Relaxed structures: Bi3V3N8

A uniaxial stress strained Bi3V3N8 along [100]. Positive strain is tensile. Indices refer to the conventional cell of the ordered crystal (Pm). The atoms and the rest of the lattice relaxed, so that the only stress is the imposed one.

Bi3V3N8 (Pm), relaxed in PBE (VASP):
{"group": "Pm", "cell": {"a": 8.031, "b": 3.326, "c": 9.223, "beta": 96.65}, "sites": [["Bi", "1a", 0.7767, 0, 0.5569], ["Bi", "1b", 0.1118, 0.5, 0.8387], ["Bi", "1b", 0.2804, 0.5, 0.4984], ["N", "1a", 0.0381, 0, 0.6851], ["N", "1a", 0.452, 0, 0.452], ["N", "1a", 0.5811, 0, 0.9254], ["N", "1a", 0.6774, 0, 0.235], ["N", "1b", 0.3638, 0.5, 0.7376], ["N", "1b", 0.3723, 0.5, 0.1921], ["N", "1b", 0.7067, 0.5, 0.6938], ["N", "1b", 0.8546, 0.5, 0.0395], ["V", "1a", 0.4573, 0, 0.2477], ["V", "1a", 0.7627, 0, 0.0678], ["V", "1b", 0.5652, 0.5, 0.8301]]}

Bi3V3N8 (Pm), -2.4% uniaxial strain along [100], relaxed in PBE (VASP):
{"group": "Pm", "cell": {"a": 7.838, "b": 3.337, "c": 9.266, "beta": 97.3}, "sites": [["Bi", "1a", 0.7738, 0, 0.5537], ["Bi", "1b", 0.1129, 0.5, 0.8346], ["Bi", "1b", 0.2711, 0.5, 0.4981], ["N", "1a", 0.0452, 0, 0.6784], ["N", "1a", 0.4467, 0, 0.4514], ["N", "1a", 0.5833, 0, 0.926], ["N", "1a", 0.6751, 0, 0.237], ["N", "1b", 0.3631, 0.5, 0.192], ["N", "1b", 0.3674, 0.5, 0.7356], ["N", "1b", 0.7161, 0.5, 0.6964], ["N", "1b", 0.8581, 0.5, 0.0451], ["V", "1a", 0.4496, 0, 0.2478], ["V", "1a", 0.7653, 0, 0.0722], ["V", "1b", 0.5723, 0.5, 0.8317]]}

Bi3V3N8 (Pm), -1.2% uniaxial strain along [100], relaxed in PBE (VASP):
{"group": "Pm", "cell": {"a": 7.934, "b": 3.331, "c": 9.244, "beta": 96.98}, "sites": [["Bi", "1a", 0.7752, 0, 0.5553], ["Bi", "1b", 0.1125, 0.5, 0.8367], ["Bi", "1b", 0.2757, 0.5, 0.4982], ["N", "1a", 0.0416, 0, 0.6818], ["N", "1a", 0.4493, 0, 0.4517], ["N", "1a", 0.5822, 0, 0.9257], ["N", "1a", 0.6764, 0, 0.2361], ["N", "1b", 0.3655, 0.5, 0.7366], ["N", "1b", 0.3679, 0.5, 0.1919], ["N", "1b", 0.7113, 0.5, 0.695], ["N", "1b", 0.8563, 0.5, 0.0424], ["V", "1a", 0.4535, 0, 0.2477], ["V", "1a", 0.764, 0, 0.07], ["V", "1b", 0.5686, 0.5, 0.8309]]}

Bi3V3N8 (Pm), +1.2% uniaxial strain along [100], relaxed in PBE (VASP):
{"group": "Pm", "cell": {"a": 8.127, "b": 3.322, "c": 9.196, "beta": 96.45}, "sites": [["Bi", "1a", 0.7774, 0, 0.5585], ["Bi", "1b", 0.1111, 0.5, 0.8403], ["Bi", "1b", 0.2842, 0.5, 0.4982], ["N", "1a", 0.0349, 0, 0.6879], ["N", "1a", 0.4538, 0, 0.4519], ["N", "1a", 0.5805, 0, 0.9253], ["N", "1a", 0.6785, 0, 0.2345], ["N", "1b", 0.3623, 0.5, 0.7385], ["N", "1b", 0.3767, 0.5, 0.1913], ["N", "1b", 0.7027, 0.5, 0.693], ["N", "1b", 0.8533, 0.5, 0.0377], ["V", "1a", 0.4607, 0, 0.2471], ["V", "1a", 0.7618, 0, 0.0663], ["V", "1b", 0.562, 0.5, 0.8297]]}

Bi3V3N8 (Pm), +2.4% uniaxial strain along [100], relaxed in PBE (VASP):
{"group": "Pm", "cell": {"a": 8.223, "b": 3.317, "c": 9.161, "beta": 96.32}, "sites": [["Bi", "1a", 0.7777, 0, 0.56], ["Bi", "1b", 0.1104, 0.5, 0.8418], ["Bi", "1b", 0.2877, 0.5, 0.4976], ["N", "1a", 0.0318, 0, 0.6903], ["N", "1a", 0.4553, 0, 0.4515], ["N", "1a", 0.5799, 0, 0.9255], ["N", "1a", 0.6797, 0, 0.2344], ["N", "1b", 0.361, 0.5, 0.7392], ["N", "1b", 0.381, 0.5, 0.1899], ["N", "1b", 0.699, 0.5, 0.6925], ["N", "1b", 0.8523, 0.5, 0.0364], ["V", "1a", 0.464, 0, 0.2463], ["V", "1a", 0.7612, 0, 0.0652], ["V", "1b", 0.5591, 0.5, 0.8294]]}

Bi3V3N8 (Pm), +2.4% uniaxial strain along [100], other dimensions held, relaxed in PBE (VASP):
{"group": "Pm", "cell": {"a": 8.223, "b": 3.326, "c": 9.233, "beta": 96.77}, "sites": [["Bi", "1a", 0.7766, 0, 0.561], ["Bi", "1b", 0.1131, 0.5, 0.8383], ["Bi", "1b", 0.289, 0.5, 0.4972], ["N", "1a", 0.0332, 0, 0.6885], ["N", "1a", 0.4565, 0, 0.4525], ["N", "1a", 0.5802, 0, 0.9239], ["N", "1a", 0.6767, 0, 0.2332], ["N", "1b", 0.3624, 0.5, 0.7382], ["N", "1b", 0.379, 0.5, 0.1926], ["N", "1b", 0.7006, 0.5, 0.6935], ["N", "1b", 0.8497, 0.5, 0.0384], ["V", "1a", 0.4623, 0, 0.2479], ["V", "1a", 0.7595, 0, 0.0659], ["V", "1b", 0.5611, 0.5, 0.829]]}
